Hexagonal Co6B2Pb5 from first principles

The starting structure is that of Rh6B2Sn5 (P-62m), with Rh replaced by Co, and Sn replaced by Pb.

Method
VASP relaxed the atoms and the lattice in PBE, with PBE PAW potentials (B, Co, Pb_d), a 520 eV cutoff, Gaussian smearing of 0.1 eV and 5×5×5 k-points along the computed cell's own vectors. The spins are collinear and spin–orbit coupling is left out, so no moment has an orbital part. An atom's moment is the part within a sphere round it, so the atoms' moments needn't add up to the cell's.

Computing times, on virtual CPUs of a shared server
Method | k-points | Work | Runs | Total CPU time
PBE (VASP) | 5×5×5 | 1 cell of 13 atoms, relaxed | 6 | 9 h
A total includes any relaxation, mostly from another method's geometry, and further runs for band edges, spin states, other properties or references, whose cells and meshes can differ.

The PBE formation energy is against the pure elements, each relaxed by the same method, and has no fitted corrections. In a test on known compounds, such values lay typically 0.05 eV per atom from measured enthalpies, and over 0.18 in one case of ten.

Results
Net spin moment of the 13-atom cell: PBE gives 0.00 μB
Formation energy: PBE gives 0.155 eV/atom
Volume: PBE gives 15.77 Å³ per atom

In PBE the state given has no atom with a moment of 0.1 μB or more, and no gap or one of under 0.1 eV. Its spins started with sizes of 2.5 μB on Co. The crystal was first relaxed from a start with parallel spins, and two other patterns of signs were then tried at that geometry. Both ended with much the same moments as the first. An order that wasn't tried may lie lower. The relaxation kept the symmetry of the atoms and their starting spins. Any distortions of under 0.02 Å were then averaged out.

As the formation energy is positive, the crystal is unstable against its elements in this method.

Structure
The crystal is hexagonal, P-62m (No. 189), with a = 6.639 Å, c = 5.370 Å. These and the sites are of the conventional cell, and the computed one has 13 atoms.

Element | Site | Position | Spin moment in PBE (μB)
B | 1b | 0, 0, 1/2 | 0.00
B | 1a | 0, 0, 0 | 0.00
Co | 6i | 0, 0.2296, 0.2537 | 0.00
Pb | 3f | 0, 0.5871, 0 | 0.00
Pb | 2d | 1/3, 2/3, 1/2 | 0.00